Relaxed structures: Cd3Ir2Ag

In Cd3Ir2Ag, every Cd atom was replaced by Li, Sc or In. Each began in the structure of Cd3Ir2Ag, and the atoms and the lattice relaxed within its symmetry.

Cd3Ir2Ag (P4/mmm), relaxed in PBEsol (our DFT code):
{"group": "P4/mmm", "cell": {"a": 3.252, "c": 9.487}, "sites": [["Ag", "1d", 0.5, 0.5, 0.5], ["Cd", "1a", 0, 0, 0], ["Cd", "2g", 0, 0, 0.3241], ["Ir", "2h", 0.5, 0.5, 0.1641]]}

Cd3Ir2Ag (P4/mmm), relaxed in LAK (VASP):
{"group": "P4/mmm", "cell": {"a": 3.371, "c": 9.808}, "sites": [["Ag", "1d", 0.5, 0.5, 0.5], ["Cd", "1a", 0, 0, 0], ["Cd", "2g", 0, 0, 0.3185], ["Ir", "2h", 0.5, 0.5, 0.1631]]}

Cd3Ir2Ag (P4/mmm), relaxed in MS-PBEl (VASP):
{"group": "P4/mmm", "cell": {"a": 3.272, "c": 9.57}, "sites": [["Ag", "1d", 0.5, 0.5, 0.5], ["Cd", "1a", 0, 0, 0], ["Cd", "2g", 0, 0, 0.322], ["Ir", "2h", 0.5, 0.5, 0.1628]]}

Cd3Ir2Ag (P4/mmm), relaxed in HSE06 (our DFT code):
{"group": "P4/mmm", "cell": {"a": 3.282, "c": 9.593}, "sites": [["Ag", "1d", 0.5, 0.5, 0.5], ["Cd", "1a", 0, 0, 0], ["Cd", "2g", 0, 0, 0.3194], ["Ir", "2h", 0.5, 0.5, 0.1635]]}

Cd3Ir2Ag (P4/mmm), relaxed in LDA (SIESTA):
{"group": "P4/mmm", "cell": {"a": 3.216, "c": 9.455}, "sites": [["Ag", "1d", 0.5, 0.5, 0.5], ["Cd", "1a", 0, 0, 0], ["Cd", "2g", 0, 0, 0.3252], ["Ir", "2h", 0.5, 0.5, 0.1646]]}

Sc3Ir2Ag (P4/mmm), relaxed in r2SCAN (our DFT code):
{"group": "P4/mmm", "cell": {"a": 3.178, "c": 10.52}, "sites": [["Ag", "1d", 0.5, 0.5, 0.5], ["Ir", "2h", 0.5, 0.5, 0.1599], ["Sc", "1a", 0, 0, 0], ["Sc", "2g", 0, 0, 0.3123]]}

Sc3Ir2Ag (P4/mmm), relaxed in PBEsol (our DFT code):
{"group": "P4/mmm", "cell": {"a": 3.154, "c": 10.413}, "sites": [["Ag", "1d", 0.5, 0.5, 0.5], ["Ir", "2h", 0.5, 0.5, 0.1601], ["Sc", "1a", 0, 0, 0], ["Sc", "2g", 0, 0, 0.3135]]}

Sc3Ir2Ag (P4/mmm), relaxed in LAK (VASP):
{"group": "P4/mmm", "cell": {"a": 3.213, "c": 10.765}, "sites": [["Ag", "1d", 0.5, 0.5, 0.5], ["Ir", "2h", 0.5, 0.5, 0.1583], ["Sc", "1a", 0, 0, 0], ["Sc", "2g", 0, 0, 0.308]]}

Sc3Ir2Ag (P4/mmm), relaxed in MS-PBEl (VASP):
{"group": "P4/mmm", "cell": {"a": 3.188, "c": 10.529}, "sites": [["Ag", "1d", 0.5, 0.5, 0.5], ["Ir", "2h", 0.5, 0.5, 0.1597], ["Sc", "1a", 0, 0, 0], ["Sc", "2g", 0, 0, 0.3133]]}

Sc3Ir2Ag (P4/mmm), relaxed in HSE06 (our DFT code):
{"group": "P4/mmm", "cell": {"a": 3.168, "c": 10.618}, "sites": [["Ag", "1d", 0.5, 0.5, 0.5], ["Ir", "2h", 0.5, 0.5, 0.1582], ["Sc", "1a", 0, 0, 0], ["Sc", "2g", 0, 0, 0.3098]]}

Sc3Ir2Ag (P4/mmm), relaxed in LDA (SIESTA):
{"group": "P4/mmm", "cell": {"a": 3.128, "c": 10.237}, "sites": [["Ag", "1d", 0.5, 0.5, 0.5], ["Ir", "2h", 0.5, 0.5, 0.1608], ["Sc", "1a", 0, 0, 0], ["Sc", "2g", 0, 0, 0.3154]]}

In3Ir2Ag (P4/mmm), relaxed in PBEsol (our DFT code):
{"group": "P4/mmm", "cell": {"a": 3.047, "c": 11.324}, "sites": [["Ag", "1d", 0.5, 0.5, 0.5], ["In", "1a", 0, 0, 0], ["In", "2g", 0, 0, 0.3146], ["Ir", "2h", 0.5, 0.5, 0.1588]]}

In3Ir2Ag (P4/mmm), relaxed in LAK (VASP):
{"group": "P4/mmm", "cell": {"a": 3.121, "c": 11.748}, "sites": [["Ag", "1d", 0.5, 0.5, 0.5], ["In", "1a", 0, 0, 0], ["In", "2g", 0, 0, 0.307], ["Ir", "2h", 0.5, 0.5, 0.1555]]}

In3Ir2Ag (P4/mmm), relaxed in MS-PBEl (VASP):
{"group": "P4/mmm", "cell": {"a": 3.059, "c": 11.385}, "sites": [["Ag", "1d", 0.5, 0.5, 0.5], ["In", "1a", 0, 0, 0], ["In", "2g", 0, 0, 0.3123], ["Ir", "2h", 0.5, 0.5, 0.1578]]}

In3Ir2Ag (P4/mmm), relaxed in HSE06 (our DFT code):
{"group": "P4/mmm", "cell": {"a": 3.061, "c": 11.471}, "sites": [["Ag", "1d", 0.5, 0.5, 0.5], ["In", "1a", 0, 0, 0], ["In", "2g", 0, 0, 0.3091], ["Ir", "2h", 0.5, 0.5, 0.157]]}

In3Ir2Ag (P4/mmm), relaxed in LDA (SIESTA):
{"group": "P4/mmm", "cell": {"a": 3.033, "c": 11.223}, "sites": [["Ag", "1d", 0.5, 0.5, 0.5], ["In", "1a", 0, 0, 0], ["In", "2g", 0, 0, 0.3169], ["Ir", "2h", 0.5, 0.5, 0.1597]]}

In3Ir2Ag (P4/mmm), held on the lattice of Cd3Ir2Ag, relaxed in r2SCAN (our DFT code):
{"group": "P4/mmm", "cell": {"a": 3.278, "c": 9.564}, "sites": [["Ag", "1d", 0.5, 0.5, 0.5], ["In", "1a", 0, 0, 0], ["In", "2g", 0, 0, 0.3237], ["Ir", "2h", 0.5, 0.5, 0.1631]]}

In3Ir2Ag (P4/mmm), held on the lattice of Cd3Ir2Ag, relaxed in PBEsol (our DFT code):
{"group": "P4/mmm", "cell": {"a": 3.252, "c": 9.489}, "sites": [["Ag", "1d", 0.5, 0.5, 0.5], ["In", "1a", 0, 0, 0], ["In", "2g", 0, 0, 0.3252], ["Ir", "2h", 0.5, 0.5, 0.1633]]}

In3Ir2Ag (P4/mmm), held on the lattice of Cd3Ir2Ag, relaxed in LAK (VASP):
{"group": "P4/mmm", "cell": {"a": 3.37, "c": 9.811}, "sites": [["Ag", "1d", 0.5, 0.5, 0.5], ["In", "1a", 0, 0, 0], ["In", "2g", 0, 0, 0.3193], ["Ir", "2h", 0.5, 0.5, 0.1622]]}

In3Ir2Ag (P4/mmm), held on the lattice of Cd3Ir2Ag, relaxed in MS-PBEl (VASP):
{"group": "P4/mmm", "cell": {"a": 3.273, "c": 9.561}, "sites": [["Ag", "1d", 0.5, 0.5, 0.5], ["In", "1a", 0, 0, 0], ["In", "2g", 0, 0, 0.3232], ["Ir", "2h", 0.5, 0.5, 0.1622]]}

In3Ir2Ag (P4/mmm), held on the lattice of Cd3Ir2Ag, relaxed in HSE06 (our DFT code):
{"group": "P4/mmm", "cell": {"a": 3.283, "c": 9.588}, "sites": [["Ag", "1d", 0.5, 0.5, 0.5], ["In", "1a", 0, 0, 0], ["In", "2g", 0, 0, 0.3226], ["Ir", "2h", 0.5, 0.5, 0.1625]]}

In3Ir2Ag (P4/mmm), held on the lattice of Cd3Ir2Ag, relaxed in LDA (SIESTA):
{"group": "P4/mmm", "cell": {"a": 3.218, "c": 9.441}, "sites": [["Ag", "1d", 0.5, 0.5, 0.5], ["In", "1a", 0, 0, 0], ["In", "2g", 0, 0, 0.3265], ["Ir", "2h", 0.5, 0.5, 0.164]]}
